Relaxed structures: Al3B3N5P

In Al3B3N5P, every Al atom was replaced by Ga or In. Each began in the structure of Al3B3N5P, and the atoms and the lattice relaxed within its symmetry.

Al3B3N5P (P3m1), unstable to distortion according to a learned potential, relaxed in r2SCAN+rVV10 (VASP):
{"group": "P3m1", "cell": {"a": 2.774, "c": 17.034}, "sites": [["Al", "1a", 0, 0, 0.4022], ["Al", "1a", 0, 0, 0.6783], ["Al", "1c", "2/3", "1/3", 0.0777], ["B", "1a", 0, 0, 0.9347], ["B", "1c", "2/3", "1/3", 0.5365], ["B", "1c", "2/3", "1/3", 0.8118], ["N", "1a", 0, 0, 0.5678], ["N", "1a", 0, 0, 0.8433], ["N", "1c", "2/3", "1/3", 0.4471], ["N", "1c", "2/3", "1/3", 0.7224], ["N", "1c", "2/3", "1/3", 0.9652], ["P", "1a", 0, 0, 0.2629]]}

Al3B3N5P (P3m1), unstable to distortion according to a learned potential, relaxed in rev-vdW-DF2 (VASP):
{"group": "P3m1", "cell": {"a": 2.783, "c": 17.033}, "sites": [["Al", "1a", 0, 0, 0.4004], ["Al", "1a", 0, 0, 0.6783], ["Al", "1c", "2/3", "1/3", 0.0796], ["B", "1a", 0, 0, 0.9359], ["B", "1c", "2/3", "1/3", 0.5359], ["B", "1c", "2/3", "1/3", 0.8128], ["N", "1a", 0, 0, 0.5671], ["N", "1a", 0, 0, 0.8442], ["N", "1c", "2/3", "1/3", 0.4462], ["N", "1c", "2/3", "1/3", 0.7232], ["N", "1c", "2/3", "1/3", 0.9662], ["P", "1a", 0, 0, 0.2601]]}

Ga3B3N5P (P3m1), unstable to distortion according to a learned potential, relaxed in r2SCAN+rVV10 (VASP):
{"group": "P3m1", "cell": {"a": 2.785, "c": 17.54}, "sites": [["B", "1a", 0, 0, 0.9322], ["B", "1c", "2/3", "1/3", 0.5369], ["B", "1c", "2/3", "1/3", 0.8129], ["Ga", "1a", 0, 0, 0.4], ["Ga", "1a", 0, 0, 0.6767], ["Ga", "1c", "2/3", "1/3", 0.0742], ["N", "1a", 0, 0, 0.5671], ["N", "1a", 0, 0, 0.8435], ["N", "1c", "2/3", "1/3", 0.4514], ["N", "1c", "2/3", "1/3", 0.7269], ["N", "1c", "2/3", "1/3", 0.9611], ["P", "1a", 0, 0, 0.2671]]}

Ga3B3N5P (P3m1), unstable to distortion according to a learned potential, relaxed in rev-vdW-DF2 (VASP):
{"group": "P3m1", "cell": {"a": 2.793, "c": 17.566}, "sites": [["B", "1a", 0, 0, 0.9332], ["B", "1c", "2/3", "1/3", 0.5365], ["B", "1c", "2/3", "1/3", 0.8137], ["Ga", "1a", 0, 0, 0.3985], ["Ga", "1a", 0, 0, 0.6766], ["Ga", "1c", "2/3", "1/3", 0.076], ["N", "1a", 0, 0, 0.5666], ["N", "1a", 0, 0, 0.844], ["N", "1c", "2/3", "1/3", 0.4509], ["N", "1c", "2/3", "1/3", 0.7274], ["N", "1c", "2/3", "1/3", 0.9616], ["P", "1a", 0, 0, 0.2652]]}

In3B3N5P (P3m1), unstable to distortion according to a learned potential, relaxed in rev-vdW-DF2 (VASP):
{"group": "P3m1", "cell": {"a": 2.925, "c": 18.518}, "sites": [["B", "1a", 0, 0, 0.9334], ["B", "1c", "2/3", "1/3", 0.5324], ["B", "1c", "2/3", "1/3", 0.8204], ["In", "1a", 0, 0, 0.3886], ["In", "1a", 0, 0, 0.6768], ["In", "1c", "2/3", "1/3", 0.0802], ["N", "1a", 0, 0, 0.5613], ["N", "1a", 0, 0, 0.8498], ["N", "1c", "2/3", "1/3", 0.4537], ["N", "1c", "2/3", "1/3", 0.7405], ["N", "1c", "2/3", "1/3", 0.9602], ["P", "1a", 0, 0, 0.2526]]}

Ga3B3N5P (P3m1), held on the lattice of Al3B3N5P, relaxed in r2SCAN+rVV10 (VASP):
{"group": "P3m1", "cell": {"a": 2.774, "c": 17.036}, "sites": [["B", "1a", 0, 0, 0.9377], ["B", "1c", "2/3", "1/3", 0.5338], ["B", "1c", "2/3", "1/3", 0.8159], ["Ga", "1a", 0, 0, 0.3935], ["Ga", "1a", 0, 0, 0.6764], ["Ga", "1c", "2/3", "1/3", 0.0824], ["N", "1a", 0, 0, 0.5645], ["N", "1a", 0, 0, 0.8469], ["N", "1c", "2/3", "1/3", 0.4462], ["N", "1c", "2/3", "1/3", 0.7278], ["N", "1c", "2/3", "1/3", 0.967], ["P", "1a", 0, 0, 0.258]]}

Ga3B3N5P (P3m1), held on the lattice of Al3B3N5P, relaxed in rev-vdW-DF2 (VASP):
{"group": "P3m1", "cell": {"a": 2.783, "c": 17.045}, "sites": [["B", "1a", 0, 0, 0.9388], ["B", "1c", "2/3", "1/3", 0.5333], ["B", "1c", "2/3", "1/3", 0.8167], ["Ga", "1a", 0, 0, 0.3918], ["Ga", "1a", 0, 0, 0.6763], ["Ga", "1c", "2/3", "1/3", 0.0844], ["N", "1a", 0, 0, 0.5639], ["N", "1a", 0, 0, 0.8475], ["N", "1c", "2/3", "1/3", 0.4456], ["N", "1c", "2/3", "1/3", 0.7283], ["N", "1c", "2/3", "1/3", 0.9677], ["P", "1a", 0, 0, 0.2557]]}
